Relaxed structures: LaFeCoB2

One point defect at a time was put into LaFeCoB2: B vacancy; La-on-Fe antisite; Fe-on-Co antisite. The perfect cell has 25 atoms. Its lattice was held, and the atoms relaxed.

A neutral B vacancy in LaFeCoB2 (I-4m2), 25-atom cell, spin-polarized, relaxed in r2SCAN:
24
Lattice="1.8268 5.4804 -5.0179 -1.8268 -5.4804 -5.0179 -5.4804 1.8268 -5.0179" pbc="T T T"
Co -5.451 -0.018 -12.541
Fe -3.654 1.827 -12.521
La -3.68 0.026 -10.014
La 0.003 0.009 -10.024
La -3.627 3.627 -10.014
B -5.494 -1.889 -8.326
B -1.827 -1.827 -8.258
B -1.831 1.761 -8.348
B -1.813 5.543 -8.326
Co -0.01 1.798 -7.585
Co -3.683 -1.809 -7.523
Fe -5.642 -0.002 -7.48
Fe -1.837 -0.011 -7.515
Co -3.654 1.827 -7.524
Fe -1.665 3.655 -7.48
B -3.649 -3.653 -6.746
B -3.655 0.005 -6.739
B -0.004 0 -6.746
B -3.652 3.649 -6.739
La -1.827 -1.827 -5.054
La -1.83 1.818 -5.006
B 0.005 0.066 -3.33
Co -1.817 0.029 -2.567
Fe 0.01 1.837 -2.497

A neutral B vacancy in LaFeCoB2 (I-4m2), 25-atom cell, spin-polarized, relaxed in PBEsol:
24
Lattice="1.8151 5.4452 -4.9455 -1.8151 -5.4452 -4.9455 -5.4452 1.8151 -4.9455" pbc="T T T"
Co -5.428 0.001 -12.357
Fe -3.63 1.815 -12.347
La -3.648 0.01 -9.888
La -3.612 3.62 -9.888
B -5.459 -1.823 -8.188
B -5.438 1.824 -8.22
B -1.822 1.806 -8.22
B -1.801 5.453 -8.188
B -1.815 -1.815 -8.136
Co -0.014 1.808 -7.463
Co -3.647 -1.816 -7.412
Fe -5.515 0.011 -7.383
Fe -1.83 0.001 -7.413
Co -3.63 1.815 -7.421
Fe -1.746 3.619 -7.383
B -3.625 -3.646 -6.65
B -3.659 0.004 -6.65
B -0.005 0.016 -6.65
B -3.601 3.626 -6.65
La -1.815 -1.815 -4.964
La -1.812 -5.43 -4.935
La -1.818 1.8 -4.935
Co -1.801 0.007 -2.517
Fe 0.015 1.814 -2.467

A neutral B vacancy in LaFeCoB2 (I-4m2), 25-atom cell, spin-polarized, relaxed in r2SCAN+rVV10:
24
Lattice="1.8224 5.4672 -4.9942 -1.8224 -5.4672 -4.9942 -5.4672 1.8224 -4.9942" pbc="T T T"
Co -5.436 -0.019 -12.481
Fe -3.645 1.822 -12.463
La -3.67 0.025 -9.967
La 0.001 0.005 -9.978
La -3.62 3.62 -9.967
B -5.48 -1.884 -8.297
B -1.828 1.758 -8.317
B -1.81 5.529 -8.297
B -1.822 -1.822 -8.225
Co -3.676 -1.804 -7.487
Fe -1.832 -0.01 -7.479
Co -3.645 1.822 -7.488
Co -0.01 1.796 -7.547
Fe -5.636 -0.002 -7.443
Fe -1.654 3.647 -7.443
B -3.642 -3.644 -6.704
B -3.648 0.005 -6.699
B -0.003 -0.001 -6.704
B -3.642 3.64 -6.699
La -1.822 -1.822 -5.032
La -1.823 1.817 -4.984
B 0.006 0.065 -3.323
Co -1.813 0.026 -2.552
Fe 0.01 1.832 -2.485

A neutral La-on-Fe antisite in LaFeCoB2 (I-4m2), 25-atom cell, relaxed in r2SCAN:
{"group": "I-4", "cell": {"a": 8.17, "c": 10.036}, "sites": [["B", "4e", 0, 0, 0.3364], ["B", "8g", 0.1013, 0.3012, 0.1749], ["B", "8g", 0.1191, 0.2579, 0.8537], ["Co", "2c", 0, 0.5, 0.25], ["Co", "8g", 0.1001, 0.8021, 0.7491], ["Fe", "8g", 0.0945, 0.7994, 0.254], ["La", "2a", 0, 0, 0], ["La", "2d", 0, 0.5, 0.75], ["La", "8g", 0.1008, 0.2965, 0.4957]]}

A neutral La-on-Fe antisite in LaFeCoB2 (I-4m2), 25-atom cell, relaxed in PBEsol:
{"group": "I-4", "cell": {"a": 8.117, "c": 9.891}, "sites": [["B", "4e", 0, 0, 0.3394], ["B", "8g", 0.1012, 0.301, 0.1705], ["B", "8g", 0.119, 0.2594, 0.8568], ["Co", "2c", 0, 0.5, 0.25], ["Co", "8g", 0.1, 0.801, 0.7491], ["Fe", "8g", 0.0945, 0.7995, 0.2541], ["La", "2a", 0, 0, 0], ["La", "2d", 0, 0.5, 0.75], ["La", "8g", 0.0992, 0.2967, 0.4962]]}

A neutral La-on-Fe antisite in LaFeCoB2 (I-4m2), 25-atom cell, relaxed in r2SCAN+rVV10:
{"group": "I-4", "cell": {"a": 8.15, "c": 9.988}, "sites": [["B", "4e", 0, 0, 0.337], ["B", "8g", 0.1013, 0.3013, 0.1737], ["B", "8g", 0.1193, 0.2582, 0.8547], ["Co", "2c", 0, 0.5, 0.25], ["Co", "8g", 0.1001, 0.8017, 0.7492], ["Fe", "8g", 0.0945, 0.7994, 0.2539], ["La", "2a", 0, 0, 0], ["La", "2d", 0, 0.5, 0.75], ["La", "8g", 0.1001, 0.2967, 0.4961]]}

A neutral Fe-on-Co antisite in LaFeCoB2 (I-4m2), 25-atom cell, relaxed in r2SCAN:
{"group": "I-4", "cell": {"a": 8.17, "c": 10.036}, "sites": [["B", "4f", 0, 0.5, 0.0727], ["B", "8g", 0.0993, 0.8016, 0.9265], ["B", "8g", 0.0998, 0.8002, 0.5737], ["Co", "8g", 0.1006, 0.2998, 0.5007], ["Fe", "2a", 0, 0, 0], ["Fe", "2b", 0, 0, 0.5], ["Fe", "8g", 0.1005, 0.3012, 0.9998], ["La", "2d", 0, 0.5, 0.75], ["La", "8g", 0.1001, 0.7995, 0.2501]]}

A neutral Fe-on-Co antisite in LaFeCoB2 (I-4m2), 25-atom cell, relaxed in PBEsol:
{"group": "I-4", "cell": {"a": 8.117, "c": 9.891}, "sites": [["B", "4f", 0, 0.5, 0.0762], ["B", "8g", 0.0994, 0.8013, 0.9232], ["B", "8g", 0.0998, 0.8002, 0.577], ["Co", "8g", 0.1005, 0.2998, 0.5006], ["Fe", "2a", 0, 0, 0], ["Fe", "2b", 0, 0, 0.5], ["Fe", "8g", 0.1005, 0.3012, 0.9999], ["La", "2d", 0, 0.5, 0.75], ["La", "8g", 0.1001, 0.7997, 0.2499]]}

A neutral Fe-on-Co antisite in LaFeCoB2 (I-4m2), 25-atom cell, relaxed in r2SCAN+rVV10:
{"group": "I-4", "cell": {"a": 8.15, "c": 9.988}, "sites": [["B", "4f", 0, 0.5, 0.0738], ["B", "8g", 0.0993, 0.8015, 0.9255], ["B", "8g", 0.0998, 0.8002, 0.5747], ["Co", "8g", 0.1006, 0.2998, 0.5007], ["Fe", "2a", 0, 0, 0], ["Fe", "2b", 0, 0, 0.5], ["Fe", "8g", 0.1005, 0.3013, 0.9998], ["La", "2d", 0, 0.5, 0.75], ["La", "8g", 0.1002, 0.7995, 0.2501]]}
